Relaxed structures: Pb3Sn3SSe5

One point defect at a time was put into Pb3Sn3SSe5: Sn vacancy (site 1 of 3); Pb vacancy (site 2 of 3); S interstitial. The perfect cell has 36 atoms. Its lattice was held, and the atoms relaxed.

A neutral Sn vacancy (site 1 of 3) in Pb3Sn3SSe5 (P3m1), 36-atom cell, relaxed in r2SCAN (doubtful: the cells may differ in a second way, such as a distortion that only some of them made, so their differences needn't come from the stated change):
{"group": "P31m", "cell": {"a": 7.415, "c": 21.237}, "sites": [["Pb", "3c", 0, 0.3313, 0.8211], ["Pb", "3c", 0, 0.6638, 0.4972], ["Pb", "3c", 0, 0.6659, 0.9994], ["S", "1a", 0, 0, 0.4047], ["S", "2b", "1/3", "2/3", 0.4118], ["Se", "1a", 0, 0, 0.9253], ["Se", "2b", "1/3", "2/3", 0.921], ["Se", "3c", 0, 0.3349, 0.0991], ["Se", "3c", 0, 0.3456, 0.5782], ["Se", "3c", 0, 0.6559, 0.7444], ["Se", "3c", 0, 0.6683, 0.2579], ["Sn", "1a", 0, 0, 0.1741], ["Sn", "2b", "1/3", "2/3", 0.1732], ["Sn", "2b", "1/3", "2/3", 0.6582], ["Sn", "3c", 0, 0.3291, 0.3379]]}

A neutral Sn vacancy (site 1 of 3) in Pb3Sn3SSe5 (P3m1), 36-atom cell, relaxed in PBEsol:
{"group": "P31m", "cell": {"a": 7.329, "c": 20.765}, "sites": [["Pb", "3c", 0, 0.3321, 0.502], ["Pb", "3c", 0, 0.3339, 0.9987], ["Pb", "3c", 0, 0.6704, 0.1752], ["S", "1a", 0, 0, 0.5931], ["S", "2b", "1/3", "2/3", 0.5881], ["Se", "1a", 0, 0, 0.0774], ["Se", "2b", "1/3", "2/3", 0.0831], ["Se", "3c", 0, 0.3336, 0.7441], ["Se", "3c", 0, 0.3473, 0.2568], ["Se", "3c", 0, 0.6549, 0.4206], ["Se", "3c", 0, 0.6669, 0.9057], ["Sn", "1a", 0, 0, 0.8266], ["Sn", "2b", "1/3", "2/3", 0.3386], ["Sn", "2b", "1/3", "2/3", 0.8266], ["Sn", "3c", 0, 0.668, 0.6609]]}

A neutral Pb vacancy (site 2 of 3) in Pb3Sn3SSe5 (P3m1), 36-atom cell, relaxed in r2SCAN (doubtful: the cells may differ in a second way, such as a distortion that only some of them made, so their differences needn't come from the stated change):
{"group": "P31m", "cell": {"a": 7.415, "c": 21.237}, "sites": [["Pb", "2b", "1/3", "2/3", 0.8313], ["Pb", "3c", 0, 0.3304, 0.4964], ["Pb", "3c", 0, 0.335, 0.9985], ["S", "3c", 0, 0.6549, 0.407], ["Se", "1a", 0, 0, 0.101], ["Se", "1a", 0, 0, 0.5738], ["Se", "2b", "1/3", "2/3", 0.0949], ["Se", "2b", "1/3", "2/3", 0.577], ["Se", "3c", 0, 0.3279, 0.2555], ["Se", "3c", 0, 0.3447, 0.7415], ["Se", "3c", 0, 0.6577, 0.9204], ["Sn", "1a", 0, 0, 0.3354], ["Sn", "2b", "1/3", "2/3", 0.3375], ["Sn", "3c", 0, 0.6642, 0.6676], ["Sn", "3c", 0, 0.6687, 0.1724]]}

A neutral Pb vacancy (site 2 of 3) in Pb3Sn3SSe5 (P3m1), 36-atom cell, relaxed in PBEsol:
{"group": "P31m", "cell": {"a": 7.329, "c": 20.765}, "sites": [["Pb", "2b", "1/3", "2/3", 0.1684], ["Pb", "3c", 0, 0.668, 0.0011], ["Pb", "3c", 0, 0.6697, 0.5056], ["S", "3c", 0, 0.3388, 0.589], ["Se", "1a", 0, 0, 0.423], ["Se", "1a", 0, 0, 0.9043], ["Se", "2b", "1/3", "2/3", 0.4192], ["Se", "2b", "1/3", "2/3", 0.9068], ["Se", "3c", 0, 0.3407, 0.0813], ["Se", "3c", 0, 0.6557, 0.2588], ["Se", "3c", 0, 0.6672, 0.7434], ["Sn", "1a", 0, 0, 0.6629], ["Sn", "2b", "1/3", "2/3", 0.6631], ["Sn", "3c", 0, 0.331, 0.8287], ["Sn", "3c", 0, 0.3321, 0.334]]}

A neutral S interstitial in Pb3Sn3SSe5 (P3m1), 36-atom cell, relaxed in r2SCAN:
37
Lattice="-6.4214 -3.7074 0 0 -7.4148 0 0 0 21.2368" pbc="T T T"
Pb -0.123 -7.396 0.215
Pb -1.975 -3.671 0.189
Se -6.341 -6.08 1.932
Se -4.16 -2.496 1.867
Se -2.133 -6.229 2.038
Pb -6.387 -8.676 3.707
Pb -4.241 -4.907 3.715
Pb -2.118 -1.248 3.693
Se -6.354 -11.074 5.519
Se -2.039 -3.749 5.546
Se -4.24 -7.391 5.553
Sn -6.352 -6.222 7.194
Sn -2.128 -6.144 7.184
Sn -4.294 -2.481 7.2
Se -6.328 -8.614 8.867
Se -4.207 -4.94 8.884
Se -2.107 -1.237 9.004
Pb -4.238 -7.426 10.696
Pb -6.41 -3.731 10.682
Pb -2.112 -3.687 10.686
S -2.039 -6.425 12.432
S -4.026 -2.371 12.375
S -0.16 -2.296 12.393
Sn -2.115 -1.27 13.831
Sn -0.062 -5.019 13.949
Sn -4.303 -4.934 13.954
Se -6.002 -3.466 15.582
Se -2.154 -4.305 15.739
Se -4.692 -7.124 15.763
Sn -2.221 -6.692 17.066
Sn -4.266 -9.676 17.392
Sn -0.395 -2.618 17.429
Se -5.051 -4.539 18.898
Se -6.167 -8.474 19.075
S -3.105 -5.477 19.319
Se -2.085 -1.39 19.781
Pb -4.202 -7.483 21.125

A neutral S interstitial in Pb3Sn3SSe5 (P3m1), 36-atom cell, relaxed in PBEsol:
37
Lattice="-6.3469 -3.6644 0 0 -7.3288 0 0 0 20.7654" pbc="T T T"
Pb -0.136 -7.07 0.19
Pb -1.907 -3.407 0.152
Se -4.187 -9.619 1.722
Se -2.201 -5.952 1.905
Se -6.182 -5.938 1.875
Pb -6.306 -8.43 3.588
Pb -2.077 -8.438 3.591
Pb -4.2 -4.722 3.652
Se -4.197 -7.271 5.378
Se -0.009 -7.25 5.398
Se -2.038 -3.593 5.402
Sn -4.199 -9.733 7.04
Sn -6.308 -6.069 7.043
Sn -2.091 -6.066 7.042
Se -6.297 -8.56 8.713
Se -4.2 -4.904 8.709
Se -2.105 -1.235 8.723
Pb -4.208 -7.368 10.49
Pb -6.32 -3.724 10.478
Pb -2.089 -3.727 10.478
S -2.034 -6.249 12.141
S -4.186 -2.521 12.132
S -0.046 -2.542 12.131
Sn -6.328 -8.72 13.642
Sn -4.221 -5.033 13.609
Sn -2.102 -1.383 13.634
Se -2.213 -3.914 15.274
Se -6.187 -3.835 15.264
Se -4.231 -7.478 15.439
Sn -1.926 -6.404 16.942
Sn -0.178 -2.779 16.921
Sn -4.241 -2.559 17.13
Se -6.264 -8.579 18.807
Se -5.214 -4.853 18.801
Se -2.061 -1.28 18.846
S -2.975 -4.998 18.92
Pb -4.145 -7.2 20.604
